Relaxed structures: HgZnS2

One point defect at a time was put into HgZnS2: S vacancy (site 2 of 6); S vacancy (site 5 of 6); S-on-Hg antisite (site 1 of 3). The perfect cell has 24 atoms. Its lattice was held, and the atoms relaxed.

HgZnS2 (Pm), relaxed in WC (SIESTA):
{"group": "Pm", "cell": {"a": 6.826, "b": 3.946, "c": 9.734, "beta": 90.03}, "sites": [["Hg", "1a", 0.3435, 0, 0.641], ["Hg", "1b", 0.4679, 0.5, 0.0181], ["Hg", "1b", 0.8405, 0.5, 0.6906], ["S", "1a", 0.0084, 0, 0.2444], ["S", "1a", 0.3062, 0, 0.9056], ["S", "1a", 0.6879, 0, 0.5695], ["S", "1b", 0.1574, 0.5, 0.5586], ["S", "1b", 0.507, 0.5, 0.2727], ["S", "1b", 0.8344, 0.5, 0.9421], ["Zn", "1a", 0.6833, 0, 0.3309], ["Zn", "1a", 0.998, 0, 0.0041], ["Zn", "1b", 0.1653, 0.5, 0.3224]]}

A neutral S vacancy (site 2 of 6) in HgZnS2 (Pm), 24-atom cell, relaxed in r2SCAN (VASP):
23
Lattice="0 -7.9542 0 -6.9153 -3.9771 0.0132 0.0186 3.9771 -9.8792" pbc="T T T"
Zn -6.886 0 -9.854
S -1.004 -1.965 -9.18
S -1.004 1.965 -9.18
S -4.751 -3.977 -9.083
S -4.708 0 -9.052
Hg -1.432 -1.499 -6.522
Hg -1.432 1.499 -6.522
Hg -4.64 -3.977 -6.409
Hg -4.074 0 -6.419
S -2.194 -3.977 -5.756
S -5.856 -6.058 -5.632
S -5.856 -1.896 -5.632
Zn -2.211 -3.977 -3.421
Zn -5.795 -9.905 -3.31
Zn -5.795 -6.003 -3.31
Zn -2.254 -7.954 -2.814
S -3.428 -5.966 -2.733
S -3.428 -1.988 -2.733
S 0.004 -3.977 -2.499
S -6.873 -3.977 -2.439
Hg -3.441 -5.969 -0.08
Zn -0.007 -3.977 -0.125
Hg -3.441 -1.985 -0.08

A neutral S vacancy (site 2 of 6) in HgZnS2 (Pm), 24-atom cell, relaxed in PBEsol (VASP):
23
Lattice="0 -7.9086 0 -6.8709 -3.9543 0.0128 0.0181 3.9543 -9.8012" pbc="T T T"
Zn -6.842 -7.909 -9.765
S -1.004 -1.951 -9.096
S -1.004 1.951 -9.096
S -4.712 -3.954 -9.005
S -4.666 0 -8.971
Hg -1.411 -1.502 -6.477
Hg -1.411 1.502 -6.477
Hg -4.613 -3.954 -6.366
Hg -4.035 0 -6.371
S -2.181 -3.954 -5.715
S -5.813 -6.028 -5.597
S -5.813 -1.88 -5.597
Zn -2.201 -3.954 -3.391
Zn -5.766 -9.854 -3.284
Zn -5.766 -5.963 -3.284
Zn -2.248 -7.909 -2.805
S -3.416 -5.925 -2.704
S -3.416 -1.984 -2.704
S 0.001 -3.954 -2.478
S -6.831 -3.954 -2.41
Hg -3.422 -5.935 -0.093
Zn -0.004 -3.954 -0.119
Hg -3.422 -1.974 -0.093

A neutral S vacancy (site 2 of 6) in HgZnS2 (Pm), 24-atom cell, relaxed in WC (SIESTA):
23
Lattice="0 -7.893 0 -6.8264 -3.9465 -0.0014 -0.0023 3.9465 -9.7344" pbc="T T T"
Zn -6.788 -7.893 -9.576
S -4.659 -3.946 -8.996
S -1.041 -1.932 -8.959
S -1.041 1.932 -8.959
S -4.573 0 -8.863
Hg -4.632 -3.946 -6.379
Hg -1.505 -1.43 -6.334
Hg -1.505 1.43 -6.334
Hg -4.044 0 -6.208
S -2.2 -3.946 -5.746
S -5.832 -6.001 -5.582
S -5.832 -1.892 -5.582
Zn -2.149 -3.946 -3.437
Zn -5.737 -9.843 -3.275
Zn -5.737 -5.943 -3.275
Zn -2.172 -7.893 -2.98
S -3.364 -5.922 -2.775
S -3.364 -1.971 -2.775
S -6.821 -7.893 -2.442
S -6.76 -3.947 -2.369
Hg -3.386 -5.913 -0.194
Hg -3.386 -1.98 -0.194
Zn -0.007 -3.947 -0.068

A neutral S vacancy (site 5 of 6) in HgZnS2 (Pm), 24-atom cell, relaxed in r2SCAN (VASP):
23
Lattice="0 -7.9542 0 -6.9153 -3.9771 0.0132 0.0186 3.9771 -9.8792" pbc="T T T"
Hg -3.391 -1.989 -9.652
S -0.95 -1.989 -9.178
S -0.992 1.989 -9.227
S -4.778 -4.015 -9.07
S -4.778 0.038 -9.07
Hg -1.104 1.989 -6.59
Hg -4.885 -7.48 -6.411
Hg -4.885 -4.452 -6.411
Hg -0.545 -1.989 -6.432
S -2.324 -3.898 -5.746
S -2.324 -0.079 -5.746
S -5.66 -1.989 -5.639
Zn -2.33 -3.973 -3.416
Zn -2.33 -0.005 -3.416
Zn -5.74 -1.989 -3.318
Zn -5.736 -5.966 -2.774
S -3.443 -1.989 -2.693
S -3.44 -5.966 -2.634
S -0.012 -3.982 -2.544
S -0.012 0.005 -2.544
Zn -0.019 -3.984 -0.14
Hg -3.43 -1.989 -0.132
Zn -0.019 0.007 -0.14

A neutral S vacancy (site 5 of 6) in HgZnS2 (Pm), 24-atom cell, relaxed in PBEsol (VASP):
23
Lattice="0 -7.9086 0 -6.8709 -3.9543 0.0128 0.0181 3.9543 -9.8012" pbc="T T T"
Hg -3.381 -1.977 -9.668
S -0.955 -1.977 -9.099
S -0.983 1.977 -9.139
S -4.736 -3.986 -8.989
S -4.736 0.032 -8.989
Hg -1.092 1.977 -6.523
Hg -4.858 -7.434 -6.366
Hg -4.858 -4.429 -6.366
Hg -0.579 -1.977 -6.412
S -2.315 -3.879 -5.697
S -2.315 -0.075 -5.697
S -5.612 -1.977 -5.605
Zn -2.305 -3.939 -3.377
Zn -2.305 -0.015 -3.377
Zn -5.703 -1.977 -3.296
Zn -5.707 -5.931 -2.768
S -3.421 -1.977 -2.655
S -3.412 -5.931 -2.604
S -0.013 -3.965 -2.519
S -0.013 0.011 -2.519
Zn -0.011 -3.964 -0.13
Hg -3.407 -1.977 -0.109
Zn -0.011 0.009 -0.13

A neutral S vacancy (site 5 of 6) in HgZnS2 (Pm), 24-atom cell, relaxed in WC (SIESTA):
23
Lattice="0 -7.893 0 -6.8264 -3.9465 -0.0014 -0.0023 3.9465 -9.7344" pbc="T T T"
Hg -3.406 -1.973 -9.431
S -1.067 1.973 -9.173
S -0.953 -1.973 -8.98
S -4.762 -4.002 -8.841
S -4.762 0.055 -8.841
Hg -1.021 1.973 -6.62
Hg -4.86 -7.355 -6.187
Hg -4.86 -4.485 -6.187
Hg -0.541 -1.973 -6.235
S -2.285 -3.913 -5.699
S -2.285 -0.034 -5.699
S -5.552 -1.973 -5.622
Zn -2.289 -3.973 -3.384
Zn -2.289 0.027 -3.384
Zn -5.665 -1.973 -3.32
Zn -5.649 -5.92 -2.96
S -3.385 -1.973 -2.69
S -6.82 -7.9 -2.562
S -6.82 -3.94 -2.562
S -3.385 -5.92 -2.531
Zn -0.012 -3.955 -0.154
Hg -3.522 -1.973 -0.186
Zn -0.012 0.009 -0.154

A neutral S-on-Hg antisite (site 1 of 3) in HgZnS2 (Pm), 24-atom cell, relaxed in r2SCAN (VASP):
24
Lattice="0 -7.9542 0 -6.9153 -3.9771 0.0132 0.0186 3.9771 -9.8792" pbc="T T T"
S -1.156 -2.004 -9.332
S -1.108 1.924 -9.268
S -4.758 -4.043 -9.169
S -4.934 -0.086 -8.866
Hg -0.369 2.089 -6.959
Hg -1.025 -2.137 -6.872
Hg -4.258 -4.475 -6.738
S -2.045 -4.163 -5.696
S -2.591 -0.06 -5.572
S -4.636 -7.891 -5.481
S -6.289 -4.974 -5.417
S -5.354 -1.899 -5.409
Zn -2.279 -7.944 -3.253
Zn -5.808 -5.937 -3.337
Zn -2.272 -3.987 -3.339
Zn -5.805 -9.952 -3.08
S -3.5 -5.932 -2.717
S -3.425 -2.025 -2.616
S -0.003 -3.94 -2.513
S -0.058 0.045 -2.411
Hg -3.703 -5.841 -0.188
Zn -0.042 -4.023 -0.13
Hg -3.694 -2.268 -0.115
Zn -0.047 -0.02 -0.114

A neutral S-on-Hg antisite (site 1 of 3) in HgZnS2 (Pm), 24-atom cell, relaxed in PBEsol (VASP):
24
Lattice="0 -7.9086 0 -6.8709 -3.9543 0.0128 0.0181 3.9543 -9.8012" pbc="T T T"
S -1.091 -2.022 -9.279
S -4.646 -4.053 -9.191
S -1.011 1.878 -9.151
S -4.801 -0.093 -8.778
Hg -4.39 -4.275 -6.759
Hg -0.988 -2.145 -6.842
Hg -0.825 1.922 -6.667
S -2.161 -4.054 -5.654
S -4.631 -7.782 -5.468
S -2.556 -0.093 -5.529
S -5.401 -1.826 -5.437
S -6.317 -4.886 -5.349
Zn -5.758 -5.904 -3.299
Zn -2.249 -3.95 -3.298
Zn -2.238 -0.003 -3.202
Zn -5.738 -9.903 -3.109
S -3.453 -5.906 -2.719
S -3.393 -2.007 -2.604
S -6.862 -7.879 -2.503
S -0.023 0.035 -2.375
Hg -3.616 -5.809 -0.203
Zn -6.859 -7.973 -0.13
Zn -6.831 -4.01 -0.058
Hg -3.496 -2.304 -0.097

A neutral S-on-Hg antisite (site 1 of 3) in HgZnS2 (Pm), 24-atom cell, relaxed in WC (SIESTA):
24
Lattice="0 -7.893 0 -6.8264 -3.9465 -0.0014 -0.0023 3.9465 -9.7344" pbc="T T T"
S -1.292 -1.96 -9.243
S -4.749 -3.943 -9.087
S -1.212 1.892 -9.099
S -5 -0.043 -8.602
Hg -1.054 -2.128 -6.81
Hg -0.45 1.851 -6.752
Hg -4.152 -4.431 -6.717
S -1.962 -4.166 -5.647
S -2.412 -0.045 -5.504
S -4.53 -7.796 -5.391
S -6.202 -4.9 -5.406
S -5.191 -1.948 -5.388
Zn -5.716 -5.892 -3.326
Zn -2.203 -3.951 -3.308
Zn -2.192 -0.009 -3.175
Zn -5.669 -9.878 -3.079
S -3.421 -5.887 -2.708
S -3.332 -2.017 -2.551
S -6.791 -7.864 -2.502
S -6.81 -3.922 -2.349
Hg -3.819 -5.644 -0.257
Zn -0.104 -3.985 -0.129
Hg -3.745 -2.243 -0.075
Zn -0.144 -7.915 -0.045
